Relaxed structures: Ti4CSb2

The outermost plane of Ti on both faces of a (001) film of Ti4CSb2 was replaced by Sc, V or Hf. The film has 14 atoms in its cell. They relaxed, at the in-plane lattice that an earlier step gave it.

A (001) film of Ti4CSb2, about 14 Å thick (on the ordered crystal's own axes), relaxed in PBEsol:
14
Lattice="4.1056 0 0 0 4.1056 0 0 0 24.2129" pbc="T T F"
Sb 0 0 6.418
Ti 2.053 2.053 6.591
Ti 2.053 0 8.645
Ti 0 2.053 8.645
C 2.053 2.053 8.601
Sb 0 0 10.679
Ti 2.053 2.053 10.72
Ti 0 0 13.493
Sb 2.053 2.053 13.534
C 0 0 15.611
Ti 2.053 0 15.568
Ti 0 2.053 15.568
Ti 0 0 17.622
Sb 2.053 2.053 17.795

A (001) film of Ti4CSb2, about 14 Å thick (on the ordered crystal's own axes), with Sc for the outermost Ti, relaxed in PBEsol:
14
Lattice="4.1056 0 0 0 4.1056 0 0 0 24.3763" pbc="T T F"
Sb 0 0 6.523
Sc 2.053 2.053 6.496
C 2.053 2.053 8.637
Ti 2.053 0 8.742
Ti 0 2.053 8.742
Sb 0 0 10.754
Ti 2.053 2.053 10.816
Ti 0 0 13.561
Sb 2.053 2.053 13.622
Ti 2.053 0 15.634
Ti 0 2.053 15.634
C 0 0 15.74
Sc 0 0 17.88
Sb 2.053 2.053 17.854

A (001) film of Ti4CSb2, about 14 Å thick (on the ordered crystal's own axes), with V for the outermost Ti, spin-polarized, relaxed in PBEsol:
14
Lattice="4.1056 0 0 0 4.1056 0 0 0 24.3763" pbc="T T F"
Sb 0 0 6.512
V 2.053 2.053 6.813
Ti 2.053 0 8.672
Ti 0 2.053 8.672
C 2.053 2.053 8.76
Sb 0 0 10.741
Ti 2.053 2.053 10.823
Ti 0 0 13.554
Sb 2.053 2.053 13.635
C 0 0 15.616
Ti 2.053 0 15.704
Ti 0 2.053 15.704
V 0 0 17.564
Sb 2.053 2.053 17.864

A (001) film of Ti4CSb2, about 14 Å thick (on the ordered crystal's own axes), with Hf for the outermost Ti, relaxed in PBEsol:
14
Lattice="4.1056 0 0 0 4.1056 0 0 0 24.3763" pbc="T T F"
Sb 0 0 6.36
Hf 2.053 2.053 6.515
C 2.053 2.053 8.631
Ti 2.053 0 8.764
Ti 0 2.053 8.764
Sb 0 0 10.766
Ti 2.053 2.053 10.811
Ti 0 0 13.565
Sb 2.053 2.053 13.61
Ti 2.053 0 15.612
Ti 0 2.053 15.612
C 0 0 15.745
Hf 0 0 17.862
Sb 2.053 2.053 18.017
